Relaxed structures: MgZn3Se3Te

In MgZn3Se3Te, one Zn atom in 12 (site 3 of 3) was replaced by Cu or In. All runs used one cell of 32 atoms, in which the atoms and the lattice relaxed.

Cu substituting for Zn (site 3 of 3) in MgZn3Se3Te (R3m), 1 in 12, spin-polarized, relaxed in r2SCAN:
{"group": "R3m", "cell": {"a": 8.217, "c": 40.857}, "sites": [["Cu", "3a", 0, 0, 0.4931], ["Mg", "3a", 0, 0, 0.2545], ["Mg", "9b", 0.167, 0.3341, 0.5875], ["Se", "3a", 0, 0, 0.4346], ["Se", "3a", 0, 0, 0.6885], ["Se", "3a", 0, 0, 0.9429], ["Se", "9b", 0.0002, 0.5001, 0.6884], ["Se", "9b", 0.1669, 0.3337, 0.7671], ["Se", "9b", 0.1669, 0.3338, 0.2761], ["Te", "3a", 0, 0, 0.1856], ["Te", "9b", 0.0071, 0.5036, 0.1853], ["Zn", "3a", 0, 0, 0.0032], ["Zn", "3a", 0, 0, 0.7487], ["Zn", "9b", 0.0002, 0.5001, 0.0031], ["Zn", "9b", 0.0018, 0.5009, 0.4934], ["Zn", "9b", 0.1688, 0.3377, 0.082]]}

Cu substituting for Zn (site 3 of 3) in MgZn3Se3Te (R3m), 1 in 12, spin-polarized, relaxed in PBEsol:
{"group": "R3m", "cell": {"a": 8.163, "c": 40.707}, "sites": [["Cu", "3a", 0, 0, 0.5073], ["Mg", "3a", 0, 0, 0.7456], ["Mg", "9b", 0.0009, 0.5005, 0.7462], ["Se", "3a", 0, 0, 0.0567], ["Se", "3a", 0, 0, 0.3114], ["Se", "3a", 0, 0, 0.5653], ["Se", "9b", 0.0005, 0.5002, 0.5662], ["Se", "9b", 0.0007, 0.5003, 0.0568], ["Se", "9b", 0.1667, 0.3335, 0.6448], ["Te", "3a", 0, 0, 0.8146], ["Te", "9b", 0.171, 0.3419, 0.1483], ["Zn", "3a", 0, 0, 0.2512], ["Zn", "3a", 0, 0, 0.9966], ["Zn", "9b", 0.0044, 0.5022, 0.2513], ["Zn", "9b", 0.1668, 0.3335, 0.33], ["Zn", "9b", 0.1679, 0.3357, 0.8401]]}

In substituting for Zn (site 3 of 3) in MgZn3Se3Te (R3m), 1 in 12, relaxed in r2SCAN:
{"group": "R3m", "cell": {"a": 8.351, "c": 40.955}, "sites": [["In", "3a", 0, 0, 0.993], ["Mg", "3a", 0, 0, 0.7549], ["Mg", "9b", 0.1671, 0.3342, 0.0898], ["Se", "3a", 0, 0, 0.188], ["Se", "3a", 0, 0, 0.4433], ["Se", "3a", 0, 0, 0.9282], ["Se", "9b", 0.0001, 0.5, 0.9334], ["Se", "9b", 0.001, 0.5005, 0.4428], ["Se", "9b", 0.0016, 0.5008, 0.1874], ["Te", "3a", 0, 0, 0.6853], ["Te", "9b", 0.1768, 0.3536, 0.0208], ["Zn", "3a", 0, 0, 0.2483], ["Zn", "3a", 0, 0, 0.5035], ["Zn", "9b", 0.0002, 0.5001, 0.5039], ["Zn", "9b", 0.0059, 0.5029, 0.2474], ["Zn", "9b", 0.1687, 0.3375, 0.3262]]}

In substituting for Zn (site 3 of 3) in MgZn3Se3Te (R3m), 1 in 12, relaxed in PBEsol:
{"group": "R3m", "cell": {"a": 8.303, "c": 40.756}, "sites": [["In", "3a", 0, 0, 0.5065], ["Mg", "3a", 0, 0, 0.7454], ["Mg", "9b", 0.001, 0.5005, 0.7437], ["Se", "3a", 0, 0, 0.0563], ["Se", "3a", 0, 0, 0.312], ["Se", "3a", 0, 0, 0.5713], ["Se", "9b", 0.1668, 0.3335, 0.9002], ["Se", "9b", 0.1672, 0.3345, 0.3902], ["Se", "9b", 0.1673, 0.3346, 0.6458], ["Te", "3a", 0, 0, 0.815], ["Te", "9b", 0.0224, 0.5112, 0.8128], ["Zn", "3a", 0, 0, 0.2517], ["Zn", "3a", 0, 0, 0.9962], ["Zn", "9b", 0.0048, 0.5024, 0.5075], ["Zn", "9b", 0.1668, 0.3337, 0.3293], ["Zn", "9b", 0.1693, 0.3386, 0.5858]]}
